LuYCo4 (F-43m)

The starting structure is that of YNi2 (Fd-3m), with half of the Y replaced by Lu and Ni replaced by Co in one ordered arrangement.

How was it computed?
Structure relaxed by PBE in the program VASP. Relaxed separately: the machine-learned potential PET-OMat-S.

Computing times, on virtual CPUs of a shared server
Method | k-points | One run
PBE (VASP) | 9×9×9 | 3.7 min on 2 CPUs
PET-OMat-S | n/a | under 1 s on 1 CPU
One run is the wall time to compute the 6-atom cell from scratch, at fixed geometry with those k-points, plus any analysis of its bands, orbitals and charges, which differs between methods.

The density of states is a broadened average over interpolated bands, and can be 20% or more from the value at the Fermi level itself. Bulk LuYCo4 was computed with parallel spins. At its relaxed geometry under PBE, the lower of two antiparallel starts ends about 30 meV per magnetic atom higher, and no other order was tried.

Where are the atoms?
The crystal is cubic (F-43m). Its primitive cell in extended XYZ format, in Å:
6
Lattice="-2.5153 -3.5572 -2.5153 -2.5153 -3.5572 2.5153 -5.0306 0 0" pbc="T T T"
Co -6.292 -4.449 0
Co -5.031 -2.665 -1.262
Co -5.031 -2.665 1.262
Co -3.769 -4.449 0
Y -2.515 -1.779 0
Lu 0 0 0

What is known of its stability?
At 0 K, PET-OMat-S finds no imaginary vibration in a supercell of 48 atoms.

What does the calculation predict?
Property | PBE | PET-OMat-S
Formation energy (eV/atom) | −0.237 | −0.239
Spin moment per atom (μB) | 0.62 | n/a
Volume per atom (Å³) | 15.00 | 14.94
Bulk modulus (GPa) | n/a | 101
Density of states at E_F (states/eV per atom) | 1.11 | n/a

It has no band gap in PBE, and the states at the Fermi level are mainly Co d.